Relaxed structures from a DFT study of O on P's site in InP (F-43m); neutral

They can include metastable forms, forms that only their symmetry keeps from distorting, and reference structures, such as a clean host or a free molecule. Many lattices were held, and may come from another functional.

A supercell with the defect (32 In, 1 O and 31 P atoms, net moment 1 μB), relaxed in r2SCAN:
64
Lattice="0 11.8937 0 -11.8937 0 0 0 0 11.8937" pbc="T T T"
In -2.967 2.97 0.001
In -5.971 5.922 0.007
In 0 5.938 0
In -8.921 8.926 0.001
In -2.951 8.941 0.007
In -5.954 11.892 0.001
In -11.747 0.146 0.147
In -9.067 2.825 0.147
O -10.407 1.486 1.487
P -4.46 1.484 1.487
P -7.485 4.407 1.483
P -1.436 4.407 1.491
P -10.407 7.432 1.486
P -4.461 7.432 1.487
P -7.486 10.457 1.491
P -1.436 10.456 1.482
In -9.068 0.146 2.826
In -11.747 2.826 2.827
In -5.954 2.97 2.972
In -8.921 5.939 2.972
In -2.95 5.922 2.966
In -5.97 8.942 2.966
In 0 8.926 2.972
In -2.966 11.892 2.972
P -7.485 1.481 4.409
P -1.435 1.489 4.408
P -10.411 4.407 4.409
P -10.403 10.457 4.408
P -4.458 4.454 4.455
P -7.438 7.434 4.456
P -1.482 7.429 4.455
P -4.462 10.409 4.456
In -5.97 0.005 5.924
In -8.921 2.97 5.94
In -2.95 2.964 5.923
In -11.887 5.922 5.923
In -5.948 5.943 5.946
In -8.928 8.942 5.923
In -2.973 8.918 5.946
In 0.001 11.892 5.939
P -10.407 1.484 7.433
P -4.46 1.485 7.433
P -7.438 4.454 7.436
P -1.482 4.453 7.431
P -10.407 7.432 7.433
P -4.46 7.43 7.433
P -7.438 10.409 7.431
P -1.483 10.409 7.435
In -2.951 0.005 8.943
In -5.97 2.964 8.944
In 0.001 2.97 8.927
In -8.928 5.922 8.944
In -2.973 5.943 8.921
In -11.887 8.941 8.943
In -5.948 8.918 8.921
In -8.921 11.892 8.927
P -4.463 4.454 10.412
P -7.439 7.429 10.411
P -1.483 7.434 10.411
P -4.458 10.409 10.411
P -7.485 1.489 10.458
P -1.436 1.48 10.458
P -10.403 4.407 10.458
P -10.412 10.457 10.458

A supercell with the defect (108 In, 1 O and 107 P atoms, net moment 1 μB), relaxed in r2SCAN:
216
Lattice="0 17.8406 0 -17.8406 0 0 0 0 17.8406" pbc="T T T"
In -5.945 0.004 0.004
In -8.922 2.969 0.004
In -2.966 2.975 -0.001
In -11.933 5.907 0.006
In -5.943 5.944 0.003
In -0.003 5.939 -0.001
In -14.872 8.918 0.004
In -8.93 8.91 0.005
In -2.971 8.916 0.003
In -17.837 11.896 0.004
In -11.896 11.897 0.003
In -5.938 11.903 0.005
In -14.866 14.875 -0.002
In -8.925 14.869 0.003
In -2.935 14.906 0.005
In -11.902 17.838 -0.001
In -17.687 0.154 0.15
In -15.017 2.824 0.149
O -16.347 1.493 1.48
P -10.414 1.487 1.487
P -4.453 1.486 1.487
P -13.439 4.401 1.488
P -1.429 4.401 1.488
P -7.434 4.458 1.487
P -16.354 7.426 1.487
P -10.43 7.411 1.482
P -4.438 7.411 1.492
P -13.383 10.407 1.487
P -7.434 10.407 1.486
P -1.485 10.407 1.487
P -16.354 13.388 1.487
P -10.43 13.403 1.492
P -4.438 13.403 1.481
P -13.44 16.412 1.488
P -7.434 16.356 1.487
P -1.427 16.414 1.483
In -15.017 0.154 2.819
In -17.687 2.824 2.819
In -8.923 0.004 2.97
In -2.963 -0.001 2.975
In -11.902 2.974 2.976
In -5.945 2.969 2.97
In -14.866 5.939 2.976
In -8.924 5.944 2.971
In -2.934 5.908 2.967
In -17.837 8.918 2.97
In -11.896 8.916 2.971
In -5.937 8.911 2.968
In -14.871 11.896 2.97
In -8.93 11.904 2.968
In -2.971 11.898 2.97
In -11.933 14.907 2.967
In -5.943 14.87 2.971
In -0.001 14.878 2.975
P -13.44 1.486 4.402
P -1.427 1.49 4.4
P -16.355 4.401 4.402
P -16.351 16.414 4.4
P -7.434 1.487 4.458
P -10.411 4.459 4.459
P -4.451 4.453 4.453
P -13.382 7.43 4.459
P -7.432 7.431 4.456
P -1.479 7.424 4.453
P -16.354 10.407 4.458
P -10.41 10.408 4.456
P -4.457 10.406 4.456
P -13.387 13.39 4.453
P -7.435 13.384 4.456
P -1.484 13.385 4.458
P -10.416 16.361 4.453
P -4.455 16.356 4.458
In -11.933 0.006 5.908
In -5.942 0.003 5.944
In -0.001 -0.001 5.936
In -14.866 2.975 5.939
In -8.924 2.97 5.945
In -2.934 2.968 5.908
In -17.834 5.908 5.907
In -11.894 5.946 5.947
In -5.941 5.941 5.941
In -14.871 8.916 5.945
In -8.92 8.92 5.943
In -2.968 8.915 5.941
In -17.838 11.898 5.944
In -11.899 11.899 5.941
In -5.947 11.894 5.943
In -14.872 14.906 5.908
In -8.926 14.873 5.941
In -2.973 14.867 5.947
P -16.354 1.486 7.427
P -10.43 1.481 7.412
P -4.438 1.493 7.411
P -13.382 4.458 7.43
P -7.432 4.457 7.43
P -1.479 4.453 7.424
P -16.359 7.411 7.412
P -10.407 7.434 7.434
P -4.457 7.431 7.431
P -13.384 10.408 7.43
P -7.434 10.407 7.432
P -1.483 10.406 7.43
P -16.348 13.403 7.411
P -10.41 13.383 7.431
P -4.46 13.381 7.434
P -13.387 16.361 7.425
P -7.435 16.358 7.43
P -1.484 16.357 7.429
In -14.871 0.004 8.918
In -8.93 0.006 8.91
In -2.971 0.003 8.916
In -17.837 2.969 8.918
In -11.896 2.97 8.917
In -5.938 2.968 8.911
In -14.87 5.944 8.917
In -8.92 5.943 8.921
In -2.968 5.941 8.915
In -17.835 8.911 8.91
In -11.898 8.92 8.921
In -5.945 8.919 8.919
In -14.872 11.903 8.911
In -8.922 11.895 8.919
In -2.969 11.894 8.92
In -17.838 14.87 8.916
In -11.899 14.872 8.915
In -5.947 14.872 8.92
P -13.383 1.487 10.407
P -7.434 1.487 10.408
P -1.485 1.487 10.407
P -16.354 4.458 10.407
P -10.411 4.456 10.409
P -4.457 4.456 10.406
P -13.385 7.43 10.409
P -7.434 7.432 10.407
P -1.483 7.431 10.406
P -16.354 10.407 10.408
P -10.409 10.407 10.407
P -4.458 10.407 10.407
P -13.384 13.384 10.406
P -7.434 13.382 10.407
P -1.483 13.384 10.408
P -16.354 16.356 10.407
P -10.41 16.358 10.406
P -4.457 16.358 10.408
In -17.837 0.004 11.896
In -11.896 0.003 11.897
In -5.937 0.006 11.903
In -14.871 2.969 11.896
In -8.931 2.969 11.904
In -2.971 2.97 11.898
In -17.838 5.944 11.897
In -11.899 5.941 11.9
In -5.948 5.943 11.894
In -14.872 8.91 11.904
In -8.922 8.919 11.896
In -2.97 8.92 11.894
In -17.835 11.904 11.903
In -11.898 11.893 11.894
In -5.946 11.895 11.895
In -14.871 14.869 11.898
In -8.92 14.871 11.894
In -2.968 14.873 11.899
P -16.354 1.487 13.388
P -10.43 1.492 13.403
P -4.438 1.482 13.403
P -13.388 4.453 13.39
P -7.435 4.456 13.384
P -1.485 4.459 13.384
P -16.349 7.411 13.403
P -10.41 7.431 13.384
P -4.461 7.434 13.381
P -13.385 10.405 13.384
P -7.434 10.407 13.382
P -1.483 10.408 13.384
P -16.359 13.403 13.403
P -10.407 13.38 13.38
P -4.457 13.383 13.383
P -13.382 16.356 13.384
P -7.432 16.358 13.384
P -1.48 16.361 13.39
In -8.924 0.003 14.87
In -2.934 0.006 14.906
In -11.933 2.968 14.907
In -5.943 2.97 14.87
In -0.003 2.974 14.875
In -14.873 5.907 14.907
In -8.927 5.941 14.873
In -2.974 5.946 14.868
In -17.838 8.916 14.87
In -11.9 8.914 14.873
In -5.948 8.92 14.872
In -14.87 11.897 14.87
In -8.921 11.893 14.872
In -2.968 11.899 14.873
In -17.834 14.907 14.906
In -11.894 14.867 14.868
In -5.942 14.872 14.872
In -14.866 17.838 14.875
P -13.439 1.486 16.413
P -7.434 1.487 16.356
P -1.429 1.486 16.413
P -16.355 4.402 16.413
P -10.416 4.452 16.362
P -4.457 4.458 16.356
P -13.388 7.424 16.362
P -7.435 7.43 16.358
P -1.485 7.43 16.356
P -16.354 10.407 16.356
P -10.411 10.405 16.358
P -4.457 10.408 16.358
P -13.382 13.384 16.356
P -7.433 13.384 16.358
P -1.479 13.39 16.361
P -16.355 16.412 16.413
P -10.411 16.356 16.356
P -4.451 16.361 16.361

A supercell with the defect (32 In, 1 O and 31 P atoms, net moment 1 μB), relaxed in HSE06 with r2SCAN's correction to the forces for the k-mesh:
64
Lattice="0 11.8446 0 -11.8446 0 0 0 0 11.8446" pbc="T T T"
In -5.931 0.001 0.002
In -2.955 2.959 0.002
In -5.946 5.9 0.008
In 0 5.915 0.002
In -8.885 8.89 0.002
In -2.941 8.904 0.008
In -11.705 0.14 0.141
In -9.027 2.819 0.143
O -10.366 1.48 1.477
P -4.441 1.482 1.48
P -7.452 4.393 1.475
P -1.43 4.394 1.483
P -10.363 7.404 1.48
P -4.441 7.404 1.48
P -7.451 10.415 1.484
P -1.431 10.414 1.475
In -9.026 0.142 2.82
In -11.704 2.82 2.821
In -2.954 0.001 2.961
In -5.931 2.96 2.961
In -8.885 5.915 2.961
In -2.94 5.9 2.956
In -5.945 8.905 2.956
In 0.001 8.891 2.961
P -7.451 1.478 4.392
P -1.43 1.486 4.391
P -10.366 4.394 4.392
P -4.439 4.438 4.436
P -7.406 7.406 4.437
P -1.474 7.402 4.436
P -10.358 10.415 4.391
P -4.442 10.37 4.436
In -11.843 0.001 5.916
In -5.945 0.006 5.902
In -8.885 2.959 5.917
In -2.94 2.953 5.901
In -11.839 5.9 5.901
In -5.924 5.92 5.922
In -8.891 8.905 5.902
In -2.961 8.883 5.922
P -10.363 1.481 7.403
P -4.441 1.481 7.402
P -7.406 4.438 7.404
P -1.475 4.438 7.4
P -10.363 7.404 7.402
P -4.44 7.403 7.402
P -7.406 10.369 7.4
P -1.475 10.37 7.404
In -8.885 0 8.893
In -2.94 0.006 8.906
In -5.945 2.953 8.906
In 0.001 2.96 8.892
In -8.891 5.9 8.906
In -2.961 5.92 8.885
In -11.839 8.904 8.906
In -5.924 8.883 8.885
P -7.452 1.487 10.413
P -1.431 1.478 10.412
P -10.359 4.394 10.413
P -4.443 4.438 10.368
P -7.406 7.402 10.368
P -1.476 7.406 10.368
P -10.367 10.414 10.412
P -4.439 10.369 10.368

A supercell with the defect (32 In, 1 O and 31 P atoms, net moment 1 μB), relaxed in PBEsol with r2SCAN's correction to the forces for the k-mesh:
64
Lattice="0 11.8636 0 -11.8636 0 0 0 0 11.8636" pbc="T T T"
In -5.942 0 0.001
In -2.961 2.964 0.002
In -5.956 5.908 0.008
In -0.001 5.924 0.001
In -8.899 8.903 0.002
In -2.945 8.919 0.008
In -11.719 0.146 0.147
In -9.047 2.819 0.15
O -10.382 1.483 1.484
P -4.449 1.483 1.482
P -7.465 4.399 1.477
P -1.431 4.398 1.486
P -10.38 7.416 1.482
P -4.449 7.415 1.482
P -7.467 10.433 1.487
P -1.431 10.433 1.476
In -9.045 0.147 2.821
In -11.717 2.82 2.821
In -2.959 0 2.966
In -5.94 2.964 2.966
In -8.899 5.924 2.966
In -2.943 5.908 2.958
In -5.956 8.921 2.958
In 0 8.905 2.966
P -7.466 1.48 4.397
P -1.43 1.49 4.396
P -10.383 4.398 4.397
P -4.445 4.446 4.443
P -7.418 7.419 4.443
P -1.477 7.413 4.443
P -10.374 10.433 4.397
P -4.45 10.386 4.443
In -5.956 0.007 5.909
In 0 0 5.926
In -8.899 2.964 5.928
In -2.944 2.957 5.91
In -11.856 5.908 5.909
In -5.933 5.93 5.931
In -8.906 8.919 5.91
In -2.965 8.898 5.931
P -10.38 1.483 7.415
P -4.448 1.483 7.414
P -7.417 4.446 7.416
P -1.477 4.445 7.411
P -10.38 7.415 7.414
P -4.447 7.416 7.413
P -7.418 10.387 7.411
P -1.477 10.386 7.416
In -8.899 0 8.908
In -2.943 0.007 8.922
In -5.955 2.957 8.922
In 0 2.964 8.907
In -8.906 5.908 8.922
In -2.965 5.93 8.899
In -11.856 8.921 8.922
In -5.932 8.898 8.898
P -7.466 1.491 10.432
P -1.431 1.479 10.432
P -10.374 4.399 10.431
P -4.45 4.446 10.384
P -7.417 7.414 10.383
P -1.477 7.419 10.383
P -10.385 10.433 10.432
P -4.446 10.387 10.384
